Relaxed structures: Cs2TlCl3

Biaxial strain was applied to Cs2TlCl3 in the (001) plane. Positive strain is tensile. Indices refer to the conventional cell of the ordered crystal (Immm). The atoms and the rest of the lattice relaxed, so that the only stress is the imposed one.

Cs2TlCl3 (Immm), relaxed in SCAN+rVV10 (VASP):
{"group": "Immm", "cell": {"a": 4.74, "b": 6.744, "c": 14.278}, "sites": [["Cl", "2d", 0, 0.5, 0], ["Cl", "4j", 0, 0.5, 0.3485], ["Cs", "4i", 0, 0, 0.3305], ["Tl", "2a", 0, 0, 0]]}

Cs2TlCl3 (Immm), -1.5% biaxial strain in the (001) plane, relaxed in HSE06 (our DFT code):
{"group": "Immm", "cell": {"a": 4.763, "b": 6.785, "c": 14.759}, "sites": [["Cl", "2d", 0, 0.5, 0], ["Cl", "4j", 0, 0.5, 0.3459], ["Cs", "4i", 0, 0, 0.3325], ["Tl", "2a", 0, 0, 0]]}

Cs2TlCl3 (Immm), -1.5% biaxial strain in the (001) plane, relaxed in PBEsol (our DFT code):
{"group": "Immm", "cell": {"a": 4.652, "b": 6.618, "c": 14.429}, "sites": [["Cl", "2d", 0, 0.5, 0], ["Cl", "4j", 0, 0.5, 0.3475], ["Cs", "4i", 0, 0, 0.3317], ["Tl", "2a", 0, 0, 0]]}

Cs2TlCl3 (Immm), -1.5% biaxial strain in the (001) plane, relaxed in r2SCAN (our DFT code):
{"group": "Immm", "cell": {"a": 4.726, "b": 6.729, "c": 14.66}, "sites": [["Cl", "2d", 0, 0.5, 0], ["Cl", "4j", 0, 0.5, 0.3476], ["Cs", "4i", 0, 0, 0.3313], ["Tl", "2a", 0, 0, 0]]}

Cs2TlCl3 (Immm), -1.5% biaxial strain in the (001) plane, relaxed in SCAN+rVV10 (VASP):
{"group": "Immm", "cell": {"a": 4.673, "b": 6.642, "c": 14.481}, "sites": [["Cl", "2d", 0, 0.5, 0], ["Cl", "4j", 0, 0.5, 0.3486], ["Cs", "4i", 0, 0, 0.3305], ["Tl", "2a", 0, 0, 0]]}

Cs2TlCl3 (Immm), -0.75% biaxial strain in the (001) plane, relaxed in HSE06 (our DFT code):
{"group": "Immm", "cell": {"a": 4.799, "b": 6.837, "c": 14.66}, "sites": [["Cl", "2d", 0, 0.5, 0], ["Cl", "4j", 0, 0.5, 0.3459], ["Cs", "4i", 0, 0, 0.3325], ["Tl", "2a", 0, 0, 0]]}

Cs2TlCl3 (Immm), -0.75% biaxial strain in the (001) plane, relaxed in PBEsol (our DFT code):
{"group": "Immm", "cell": {"a": 4.687, "b": 6.669, "c": 14.327}, "sites": [["Cl", "2d", 0, 0.5, 0], ["Cl", "4j", 0, 0.5, 0.3476], ["Cs", "4i", 0, 0, 0.3317], ["Tl", "2a", 0, 0, 0]]}

Cs2TlCl3 (Immm), -0.75% biaxial strain in the (001) plane, relaxed in r2SCAN (our DFT code):
{"group": "Immm", "cell": {"a": 4.762, "b": 6.781, "c": 14.554}, "sites": [["Cl", "2d", 0, 0.5, 0], ["Cl", "4j", 0, 0.5, 0.3477], ["Cs", "4i", 0, 0, 0.3313], ["Tl", "2a", 0, 0, 0]]}

Cs2TlCl3 (Immm), -0.75% biaxial strain in the (001) plane, relaxed in SCAN+rVV10 (VASP):
{"group": "Immm", "cell": {"a": 4.708, "b": 6.693, "c": 14.374}, "sites": [["Cl", "2d", 0, 0.5, 0], ["Cl", "4j", 0, 0.5, 0.3487], ["Cs", "4i", 0, 0, 0.3303], ["Tl", "2a", 0, 0, 0]]}

Cs2TlCl3 (Immm), +0.75% biaxial strain in the (001) plane, relaxed in HSE06 (our DFT code):
{"group": "Immm", "cell": {"a": 4.871, "b": 6.94, "c": 14.466}, "sites": [["Cl", "2d", 0, 0.5, 0], ["Cl", "4j", 0, 0.5, 0.3461], ["Cs", "4i", 0, 0, 0.3324], ["Tl", "2a", 0, 0, 0]]}

Cs2TlCl3 (Immm), +0.75% biaxial strain in the (001) plane, relaxed in PBEsol (our DFT code):
{"group": "Immm", "cell": {"a": 4.758, "b": 6.769, "c": 14.129}, "sites": [["Cl", "2d", 0, 0.5, 0], ["Cl", "4j", 0, 0.5, 0.3477], ["Cs", "4i", 0, 0, 0.3316], ["Tl", "2a", 0, 0, 0]]}

Cs2TlCl3 (Immm), +0.75% biaxial strain in the (001) plane, relaxed in r2SCAN (our DFT code):
{"group": "Immm", "cell": {"a": 4.834, "b": 6.883, "c": 14.347}, "sites": [["Cl", "2d", 0, 0.5, 0], ["Cl", "4j", 0, 0.5, 0.3478], ["Cs", "4i", 0, 0, 0.3313], ["Tl", "2a", 0, 0, 0]]}

Cs2TlCl3 (Immm), +0.75% biaxial strain in the (001) plane, relaxed in SCAN+rVV10 (VASP):
{"group": "Immm", "cell": {"a": 4.779, "b": 6.794, "c": 14.166}, "sites": [["Cl", "2d", 0, 0.5, 0], ["Cl", "4j", 0, 0.5, 0.3485], ["Cs", "4i", 0, 0, 0.3305], ["Tl", "2a", 0, 0, 0]]}

Cs2TlCl3 (Immm), +1.5% biaxial strain in the (001) plane, relaxed in HSE06 (our DFT code):
{"group": "Immm", "cell": {"a": 4.908, "b": 6.992, "c": 14.373}, "sites": [["Cl", "2d", 0, 0.5, 0], ["Cl", "4j", 0, 0.5, 0.3461], ["Cs", "4i", 0, 0, 0.3324], ["Tl", "2a", 0, 0, 0]]}

Cs2TlCl3 (Immm), +1.5% biaxial strain in the (001) plane, relaxed in PBEsol (our DFT code):
{"group": "Immm", "cell": {"a": 4.794, "b": 6.82, "c": 14.031}, "sites": [["Cl", "2d", 0, 0.5, 0], ["Cl", "4j", 0, 0.5, 0.3478], ["Cs", "4i", 0, 0, 0.3316], ["Tl", "2a", 0, 0, 0]]}

Cs2TlCl3 (Immm), +1.5% biaxial strain in the (001) plane, relaxed in r2SCAN (our DFT code):
{"group": "Immm", "cell": {"a": 4.87, "b": 6.934, "c": 14.246}, "sites": [["Cl", "2d", 0, 0.5, 0], ["Cl", "4j", 0, 0.5, 0.3479], ["Cs", "4i", 0, 0, 0.3312], ["Tl", "2a", 0, 0, 0]]}

Cs2TlCl3 (Immm), +1.5% biaxial strain in the (001) plane, relaxed in SCAN+rVV10 (VASP):
{"group": "Immm", "cell": {"a": 4.815, "b": 6.845, "c": 14.052}, "sites": [["Cl", "2d", 0, 0.5, 0], ["Cl", "4j", 0, 0.5, 0.3482], ["Cs", "4i", 0, 0, 0.3305], ["Tl", "2a", 0, 0, 0]]}

Cs2TlCl3 (Immm), +1.5% biaxial strain in the (001) plane, relaxed in LDA (CP2K):
{"group": "Immm", "cell": {"a": 4.733, "b": 6.69, "c": 13.691}, "sites": [["Cl", "2d", 0, 0.5, 0], ["Cl", "4j", 0, 0.5, 0.3477], ["Cs", "4i", 0, 0, 0.3312], ["Tl", "2a", 0, 0, 0]]}

Cs2TlCl3 (Immm), +1.5% biaxial strain in the (001) plane, other dimensions held, relaxed in HSE06 (our DFT code):
{"group": "Immm", "cell": {"a": 4.908, "b": 6.992, "c": 14.563}, "sites": [["Cl", "2d", 0, 0.5, 0], ["Cl", "4j", 0, 0.5, 0.3461], ["Cs", "4i", 0, 0, 0.3328], ["Tl", "2a", 0, 0, 0]]}

Cs2TlCl3 (Immm), +1.5% biaxial strain in the (001) plane, other dimensions held, relaxed in PBEsol (our DFT code):
{"group": "Immm", "cell": {"a": 4.794, "b": 6.82, "c": 14.227}, "sites": [["Cl", "2d", 0, 0.5, 0], ["Cl", "4j", 0, 0.5, 0.3478], ["Cs", "4i", 0, 0, 0.3321], ["Tl", "2a", 0, 0, 0]]}

Cs2TlCl3 (Immm), +1.5% biaxial strain in the (001) plane, other dimensions held, relaxed in r2SCAN (our DFT code):
{"group": "Immm", "cell": {"a": 4.87, "b": 6.934, "c": 14.45}, "sites": [["Cl", "2d", 0, 0.5, 0], ["Cl", "4j", 0, 0.5, 0.3478], ["Cs", "4i", 0, 0, 0.3317], ["Tl", "2a", 0, 0, 0]]}

Cs2TlCl3 (Immm), +1.5% biaxial strain in the (001) plane, other dimensions held, relaxed in SCAN+rVV10 (VASP):
{"group": "Immm", "cell": {"a": 4.815, "b": 6.845, "c": 14.261}, "sites": [["Cl", "2d", 0, 0.5, 0], ["Cl", "4j", 0, 0.5, 0.3485], ["Cs", "4i", 0, 0, 0.3311], ["Tl", "2a", 0, 0, 0]]}
